Crystal record: MgZnIn4Si2N8 (Amm2)

MgZnIn4Si2N8 was derived from MgGa2SiN4 (I-42m) by replacing Ga by In, then replacing 50% of the Mg by Zn in an ordered pattern.

The geometry is from r2SCAN (VASP, 520 eV cutoff) under symmetry constraints. Single-point runs followed with the hybrid HSE06 (VASP). Values from PBEsol (VASP) follow a separate relaxation.

Computing times, on virtual CPUs of a shared AMD EPYC server
Method | k-points | One run
r2SCAN (VASP) | 5×5×4 | not given
r2SCAN (GPAW) | 5×5×4 | 61 min on 8 CPUs
PBEsol (VASP) | 5×5×4 | not given
MS2 (VASP) | 5×5×4 | not given
HSE06 (VASP) | 3×3×2 | not given
HSEsol (VASP) | 3×3×2 | not given
One run is the wall time to compute the 16-atom cell from scratch, at fixed geometry with those k-points, plus any analysis of its bands, orbitals and charges, which differs between methods.

Property | r2SCAN | HSE06 | PBEsol
Band gap (eV) | 1.38 | 2.19 | 0.99
Formation energy (eV/atom) | −0.606 | n/a | −0.522
Volume per atom (Å³) | 12.86 | n/a | 12.80
Harmonic-mean electron mass (m_e) | 0.188 | n/a | 0.164
Harmonic-mean hole mass (m_e) | 1.04 | n/a | 1.03

In r2SCAN the gap is indirect; the valence edge is mainly N p; the conduction edge is mainly N s and In s. In GPAW, r2SCAN gives a formation energy of −0.549 eV/atom.

At 0 K, the machine-learned potential SevenNet-l3i5 finds no imaginary vibration at the zone centre.

data_MgZnIn4Si2N8
_symmetry_space_group_name_H-M 'Amm2'
_symmetry_Int_Tables_number 38
_cell_length_a 6.718
_cell_length_b 6.718
_cell_length_c 9.118
_cell_angle_alpha 90
_cell_angle_beta 90
_cell_angle_gamma 90
loop_
_atom_site_label
_atom_site_fract_x
_atom_site_fract_y
_atom_site_fract_z
N1 0 0.2805 0.1053
N2 0.5 0.2196 0.1067
N3 0.2804 0 0.8945
N4 0.2195 0 0.3936
Zn1 0 0 0.9999
Mg1 0.5 0 0.5001
Si1 0 0 0.4981
Si2 0.5 0 0.0019
In1 0.2489 0.2498 0.25

Mg has 4 N at 2.12 Å; Zn has 4 N at 2.11 to 2.12 Å; In has 4 N at 2.14 to 2.15 Å.